Relaxed structures: Cd2Sn2AsSb3

In Cd2Sn2AsSb3, one Cd atom in 8 was replaced by Al, Ag or Bi. All runs used one cell of 32 atoms, in which the atoms and the lattice relaxed.

Cd2Sn2AsSb3 (C2), relaxed in SOGGA (VASP):
{"group": "C2", "cell": {"a": 14.028, "b": 6.429, "c": 6.384, "beta": 116.44}, "sites": [["As", "2b", 0, 0.76, 0.5], ["Cd", "4c", 0.1185, 0.9989, 0.8558], ["Sb", "2a", 0, 0.2632, 0], ["Sb", "4c", 0.2494, 0.2642, 0.7568], ["Sn", "4c", 0.1221, 0.5233, 0.3821]]}

Cd2Sn2AsSb3 (C2), relaxed in HSE06 (our DFT code):
{"group": "C2", "cell": {"a": 14.203, "b": 6.456, "c": 6.418, "beta": 116.39}, "sites": [["As", "2b", 0, 0.756, 0.5], ["Cd", "4c", 0.1194, 0.9997, 0.8573], ["Sb", "2a", 0, 0.2673, 0], ["Sb", "4c", 0.2497, 0.2635, 0.7517], ["Sn", "4c", 0.1219, 0.5232, 0.3823]]}

Al substituting for Cd in Cd2Sn2AsSb3 (C2), 1 in 8, relaxed in r2SCAN (our DFT code):
32
Lattice="2.8741 6.4544 -5.7574 -2.8858 6.4778 5.7778 14.2035 -0.0127 0.0068" pbc="T T T"
Cd 14.965 6.461 -4.858
Sb 5.74 4.919 -4.336
Sn 10.537 6.6 -3.583
As 8.481 8.146 -2.865
As 1.466 4.994 -2.74
Sn 6.45 6.576 -2.17
Sn 13.585 9.785 -2.214
Sn 13.549 3.444 -2.134
Sb 4.276 1.699 -1.424
Sb 11.284 4.954 -1.406
Sb 4.176 8.116 -1.403
Sb 11.403 11.357 -1.331
Cd 9.166 3.208 -0.847
Al 2.099 6.464 -0.818
Cd 9.208 9.676 -0.813
Sb 14.192 1.685 -0.008
Sb 0.086 8.101 -0.031
Sb 7.076 11.376 -0.029
Sb 7.121 4.95 0.054
Cd 4.993 3.246 0.811
Cd 12.111 6.457 0.827
Cd 4.983 9.66 0.845
Sb 9.899 1.688 1.395
Sb 2.806 4.975 1.351
Sb 10.008 8.224 1.467
Sn 0.574 3.38 2.174
Sn 0.623 9.859 2.219
Sn 7.813 6.609 2.266
As 12.748 4.9 2.895
As 5.695 8.109 2.881
Sn 3.597 6.631 3.537
Cd -0.76 6.468 4.95

Al substituting for Cd in Cd2Sn2AsSb3 (C2), 1 in 8, relaxed in PBEsol (our DFT code):
32
Lattice="2.8508 6.4265 -5.732 -2.8454 6.4235 5.7314 14.1022 0.006 0.0348" pbc="T T T"
Cd 14.863 6.437 -4.808
Sb 5.714 4.913 -4.34
Sn 10.466 6.578 -3.555
As 1.463 4.956 -2.754
As 8.421 8.132 -2.848
Sn 6.41 6.543 -2.155
Sn 13.486 9.754 -2.186
Sn 13.451 3.428 -2.108
Sb 4.23 1.697 -1.382
Sb 11.205 4.947 -1.372
Sb 4.151 8.084 -1.392
Sb 11.308 11.313 -1.302
Cd 9.121 3.195 -0.825
Al 2.093 6.426 -0.821
Cd 9.146 9.625 -0.808
Sb 14.085 1.673 0.015
Sb 0.073 8.058 -0.029
Sb 7.03 11.3 -0.031
Sb 7.083 4.91 0.056
Cd 4.971 3.236 0.817
Cd 12.034 6.425 0.84
Cd 4.966 9.59 0.835
Sb 2.804 4.946 1.333
Sb 9.846 1.688 1.396
Sb 9.95 8.182 1.441
Sn 0.582 3.355 2.153
Sn 0.672 9.791 2.205
Sn 7.771 6.571 2.255
As 12.662 4.902 2.895
As 5.671 8.081 2.868
Sn 3.586 6.588 3.519
Cd -0.748 6.416 4.903

Al substituting for Cd in Cd2Sn2AsSb3 (C2), 1 in 8, relaxed in SOGGA (VASP):
32
Lattice="2.8409 6.3987 -5.7052 -2.8432 6.4095 5.7161 14.0449 -0.0025 0.0209" pbc="T T T"
Cd 14.801 6.408 -4.794
Sb 5.693 4.884 -4.318
Sn 10.419 6.547 -3.544
As 8.386 8.098 -2.84
As 1.454 4.938 -2.737
Sn 13.43 9.71 -2.187
Sn 13.391 3.416 -2.104
Sn 6.384 6.517 -2.146
Sb 4.215 1.687 -1.383
Sb 11.149 4.923 -1.366
Sb 4.134 8.053 -1.386
Sb 11.263 11.26 -1.289
Cd 9.07 3.179 -0.832
Al 2.08 6.401 -0.816
Cd 9.103 9.585 -0.804
Sb 14.029 1.657 0.002
Sb 0.075 8.03 -0.025
Sb 6.999 11.257 -0.028
Sb 7.053 4.893 0.06
Cd 4.946 3.225 0.806
Cd 11.986 6.404 0.828
Cd 4.937 9.558 0.83
Sb 2.79 4.924 1.333
Sb 9.8 1.677 1.377
Sb 9.91 8.153 1.437
Sn 0.572 3.346 2.146
Sn 0.647 9.762 2.198
Sn 7.741 6.546 2.253
As 12.607 4.882 2.876
As 5.644 8.05 2.852
Sn 3.566 6.568 3.505
Cd -0.749 6.4 4.894

Al substituting for Cd in Cd2Sn2AsSb3 (C2), 1 in 8, relaxed in HSE06 (our DFT code):
32
Lattice="2.8734 6.4484 -5.7501 -2.8917 6.4679 5.7628 14.2157 -0.02 0.0065" pbc="T T T"
Cd 14.971 6.454 -4.851
Sb 5.743 4.912 -4.327
Sn 10.54 6.589 -3.579
As 8.483 8.129 -2.866
As 1.465 4.976 -2.742
Sn 6.453 6.564 -2.167
Sn 13.59 9.767 -2.208
Sn 13.56 3.432 -2.129
Sb 4.286 1.697 -1.439
Sb 11.298 4.942 -1.417
Sb 4.178 8.098 -1.415
Sb 11.408 11.344 -1.346
Cd 9.179 3.203 -0.839
Al 2.095 6.458 -0.822
Cd 9.214 9.666 -0.809
Sb 14.202 1.682 -0.005
Sb 0.083 8.09 -0.036
Sb 7.073 11.364 -0.033
Sb 7.125 4.944 0.051
Cd 4.989 3.242 0.802
Cd 12.118 6.439 0.823
Cd 4.978 9.644 0.833
Sb 2.801 4.972 1.346
Sb 9.9 1.677 1.404
Sb 10.009 8.202 1.467
Sn 0.578 3.376 2.17
Sn 0.623 9.845 2.202
Sn 7.814 6.597 2.253
As 12.757 4.874 2.888
As 5.699 8.089 2.87
Sn 3.6 6.618 3.528
Cd -0.761 6.466 4.94

Ag substituting for Cd in Cd2Sn2AsSb3 (C2), 1 in 8, relaxed in r2SCAN (our DFT code):
32
Lattice="2.844 6.4308 -5.7229 -2.8561 6.458 5.7475 14.2143 -0.0133 0.0854" pbc="T T T"
Cd 14.966 6.393 -4.804
Sb 5.688 4.922 -4.272
Sn 10.588 6.576 -3.48
As 1.441 4.92 -2.804
As 8.513 8.094 -2.811
Sn 13.586 3.374 -2.126
Sn 6.425 6.605 -2.122
Sn 13.566 9.777 -2.073
Sb 4.248 1.7 -1.394
Sb 11.362 4.918 -1.328
Sb 4.164 8.108 -1.333
Cd 9.208 3.205 -0.77
Ag 2.102 6.408 -0.813
Cd 9.199 9.647 -0.764
Sb 0.101 8.106 -0.003
Sb 14.212 1.699 0.083
Sb 7.096 4.915 0.052
Sb 7.095 11.36 0.065
Cd 4.972 3.221 0.869
Cd 12.156 6.457 0.904
Cd 4.972 9.66 0.866
Sb 2.839 4.971 1.383
Sb 9.976 1.695 1.48
Sb 9.973 8.142 1.483
Sn 0.641 3.373 2.209
Sn 7.746 6.591 2.247
Sn 0.6 9.82 2.207
As 5.674 8.11 2.922
As 12.783 4.874 2.959
Sn 3.602 6.584 3.572
Sb 8.506 4.928 4.4
Cd -0.753 6.442 4.93

Ag substituting for Cd in Cd2Sn2AsSb3 (C2), 1 in 8, relaxed in PBEsol (our DFT code):
32
Lattice="2.8269 6.3764 -5.6862 -2.8293 6.3955 5.7067 14.1573 -0.0026 0.1108" pbc="T T T"
Cd 14.905 6.348 -4.76
Sb 5.672 4.886 -4.252
Sn 10.547 6.529 -3.444
As 1.434 4.908 -2.789
As 8.476 8.05 -2.78
Sn 13.529 3.36 -2.089
Sn 6.395 6.554 -2.095
Sn 13.519 9.69 -2.037
Sb 4.217 1.69 -1.359
Sb 11.308 4.888 -1.283
Sb 4.129 8.035 -1.299
Cd 9.172 3.183 -0.757
Ag 2.094 6.344 -0.813
Cd 9.169 9.564 -0.747
Sb 0.11 8.003 0
Sb 14.158 1.68 0.106
Sb 7.069 4.856 0.062
Sb 7.076 11.242 0.076
Cd 4.956 3.197 0.875
Cd 12.112 6.402 0.927
Cd 4.964 9.574 0.867
Sb 2.837 4.938 1.358
Sb 9.95 1.689 1.469
Sb 9.952 8.078 1.476
Sn 0.653 3.339 2.197
Sn 7.728 6.533 2.244
Sn 0.615 9.732 2.193
As -1.415 4.855 2.855
As 5.662 8.057 2.911
Sn 3.599 6.524 3.56
Sb 8.476 4.884 4.402
Cd -0.74 6.378 4.897

Ag substituting for Cd in Cd2Sn2AsSb3 (C2), 1 in 8, relaxed in SOGGA (VASP):
32
Lattice="2.8147 6.3537 -5.6642 -2.8164 6.3731 5.6852 14.0963 -0.002 0.1113" pbc="T T T"
Cd 14.843 6.329 -4.743
Sb 5.648 4.871 -4.234
Sn 10.501 6.508 -3.431
As 1.429 4.891 -2.779
As 8.438 8.02 -2.768
Sn 13.472 3.351 -2.082
Sn 6.364 6.533 -2.084
Sn 13.462 9.656 -2.025
Sb 4.198 1.684 -1.353
Sb 11.258 4.874 -1.276
Sb 4.104 8.004 -1.288
Cd 9.132 3.173 -0.753
Ag 2.084 6.316 -0.812
Cd 9.128 9.531 -0.742
Sb 0.116 7.97 -0.001
Sb 14.099 1.677 0.106
Sb 7.037 4.837 0.063
Sb 7.044 11.202 0.077
Cd 4.933 3.185 0.873
Cd 12.063 6.38 0.924
Cd 4.941 9.54 0.866
Sb 2.824 4.923 1.348
Sb 9.909 1.685 1.464
Sb 9.913 8.05 1.47
Sn 0.653 3.328 2.192
Sn 7.696 6.511 2.235
Sn 0.612 9.697 2.184
As -1.408 4.836 2.845
As 5.639 8.028 2.901
Sn 3.584 6.501 3.546
Sb 8.438 4.868 4.388
Cd -0.736 6.356 4.879

Ag substituting for Cd in Cd2Sn2AsSb3 (C2), 1 in 8, relaxed in HSE06 (our DFT code):
32
Lattice="2.8512 6.4278 -5.7378 -2.8479 6.4703 5.7872 14.1099 0.0038 0.035" pbc="T T T"
Cd 14.881 6.399 -4.864
Sb 5.666 4.922 -4.281
Sn 10.529 6.587 -3.519
As 1.447 4.903 -2.808
As 8.467 8.103 -2.832
Sn 13.496 3.378 -2.176
Sn 6.383 6.61 -2.148
Sn 13.487 9.792 -2.111
Sb 4.227 1.715 -1.414
Sb 11.299 4.936 -1.369
Sb 4.156 8.123 -1.341
Cd 9.153 3.214 -0.801
Ag 2.091 6.409 -0.824
Cd 9.147 9.66 -0.782
Sb 0.001 1.727 0.012
Sb 7.054 4.942 0.036
Sb 0.114 8.126 0.02
Sb 7.059 11.392 0.069
Cd 4.93 3.237 0.848
Cd 12.069 6.474 0.867
Cd 4.946 9.67 0.863
Sb 2.811 4.993 1.405
Sb 9.898 1.715 1.469
Sb 9.9 8.165 1.484
Sn 0.641 3.378 2.221
Sn 7.688 6.6 2.233
Sn 0.59 9.824 2.216
As -1.423 4.89 2.901
As 5.633 8.118 2.934
Sn 3.562 6.596 3.584
Sb 8.442 4.951 4.386
Cd -0.753 6.454 4.961

Bi substituting for Cd in Cd2Sn2AsSb3 (C2), 1 in 8, relaxed in r2SCAN (our DFT code):
32
Lattice="2.8967 6.5233 -5.7831 -2.8546 6.5828 5.8711 14.2387 0.0467 0.0355" pbc="T T T"
Cd 14.994 6.554 -4.99
Sb 5.707 5.042 -4.312
Sn 10.669 6.741 -3.531
As 15.6 4.827 -3.026
As 8.586 8.262 -2.847
Sn 13.55 3.354 -2.219
Sn 6.516 6.728 -2.155
Sn 13.639 10.016 -2.15
Sb 4.239 1.733 -1.376
Sb 11.402 5.013 -1.405
Sb 4.486 8.549 -1.331
Bi 2.208 6.577 -0.888
Cd 9.255 3.285 -0.79
Cd 9.24 9.824 -0.769
Sb 14.237 1.764 0.048
Sb 7.146 5.029 0.042
Sb 14.192 8.36 0.137
Sb 7.203 11.616 0.139
Cd 5.06 3.285 0.845
Cd 12.095 6.51 0.886
Cd 5.084 9.977 1.09
Sb 10.002 1.785 1.488
Sb 9.961 8.268 1.481
Sb 2.919 5.021 1.596
Sn 0.603 3.471 2.208
Sn 7.752 6.697 2.272
Sn 0.68 9.96 2.301
As 12.805 5.05 2.999
As 5.729 8.271 3.025
Sn 3.637 6.785 3.733
Sb 8.505 5.034 4.441
Cd -0.764 6.564 5.03

Bi substituting for Cd in Cd2Sn2AsSb3 (C2), 1 in 8, relaxed in PBEsol (our DFT code):
32
Lattice="2.874 6.4763 -5.7428 -2.839 6.5275 5.8179 14.1731 0.0388 0.0496" pbc="T T T"
Cd 14.92 6.5 -4.934
Sb 5.689 5.009 -4.308
Sn 10.622 6.683 -3.506
As 15.53 4.814 -2.981
As 8.543 8.203 -2.828
Sn 13.484 3.328 -2.189
Sn 6.482 6.665 -2.14
Sn 13.558 9.94 -2.129
Sb 4.205 1.716 -1.355
Sb 11.336 4.972 -1.374
Sb 4.468 8.485 -1.312
Bi 2.186 6.541 -0.864
Cd 9.21 3.255 -0.782
Cd 9.193 9.739 -0.773
Sb 7.112 4.963 0.044
Sb 14.165 1.723 0.057
Sb 7.168 11.494 0.13
Sb 14.078 8.285 0.15
Cd 5.047 3.239 0.837
Cd 12.024 6.446 0.897
Cd 5.059 9.894 1.082
Sb 9.968 1.768 1.466
Sb 9.919 8.205 1.454
Sb 2.931 4.956 1.576
Sn 0.603 3.439 2.186
Sn 7.718 6.642 2.256
Sn 0.683 9.889 2.273
As 12.745 5.016 2.986
As 5.698 8.215 3
Sn 3.616 6.721 3.705
Sb 8.453 4.992 4.43
Cd -0.765 6.515 4.979

Bi substituting for Cd in Cd2Sn2AsSb3 (C2), 1 in 8, relaxed in SOGGA (VASP):
32
Lattice="2.8613 6.4735 -5.6294 -2.7868 6.5317 5.7305 14.0974 0.0817 0.0908" pbc="T T T"
Cd 14.828 6.378 -4.609
Sb 5.585 5.044 -4.163
Sn 10.596 6.732 -3.477
As 8.51 8.204 -2.77
As 15.42 4.782 -2.615
Sn 13.352 3.241 -2.083
Sn 6.442 6.72 -2.04
Sn 13.504 9.977 -2.018
Sb 11.255 4.977 -1.368
Sb 4.202 1.695 -1.298
Sb 4.716 8.83 -1.289
Sb 11.284 11.484 -1.168
Bi 2.407 6.863 -1.055
Cd 9.15 3.283 -0.728
Cd 9.138 9.748 -0.735
Sb 7.051 4.956 0.087
Sb 0.035 8.218 0.101
Sb 14.016 1.639 0.154
Sb 7.122 11.487 0.157
Cd 4.942 3.295 0.864
Cd 12.042 6.448 0.856
Sb 2.843 5.098 1.329
Cd 5.038 9.982 1.305
Sb 9.917 8.178 1.432
Sb 9.98 1.799 1.473
Sn 0.608 3.469 2.061
Sn 7.734 6.627 2.259
Sn 0.669 9.883 2.306
As 12.69 5.042 2.971
As 5.71 8.161 3.034
Sn 3.59 6.672 3.59
Cd -0.727 6.525 4.884

Bi substituting for Cd in Cd2Sn2AsSb3 (C2), 1 in 8, relaxed in HSE06 (our DFT code):
32
Lattice="2.9174 6.5314 -5.7734 -2.8395 6.5653 5.8501 14.2591 0.0855 0.0384" pbc="T T T"
Cd 15.028 6.579 -4.971
Sb 5.717 5.051 -4.294
Sn 10.707 6.768 -3.522
As 15.636 4.861 -2.996
As 8.614 8.269 -2.846
Sn 13.579 3.387 -2.216
Sn 6.538 6.744 -2.158
Sn 13.69 10.036 -2.154
Sb 4.247 1.747 -1.378
Sb 11.433 5.038 -1.407
Sb 4.518 8.569 -1.351
Bi 2.272 6.598 -0.89
Cd 9.266 3.326 -0.791
Cd 9.284 9.843 -0.768
Sb 14.245 1.795 0.045
Sb 7.145 5.055 0.043
Sb 14.267 8.389 0.122
Sb 7.241 11.638 0.139
Cd 5.051 3.311 0.848
Cd 12.157 6.548 0.873
Cd 5.124 9.988 1.08
Sb 10.009 1.805 1.485
Sb 10.002 8.281 1.482
Sb 2.909 5.046 1.599
Sn 0.612 3.466 2.183
Sn 7.796 6.706 2.262
Sn 0.707 9.951 2.285
As 12.829 5.06 2.986
As 5.764 8.265 3.01
Sn 3.664 6.793 3.726
Sb 8.536 5.035 4.422
Cd -0.74 6.556 5.01
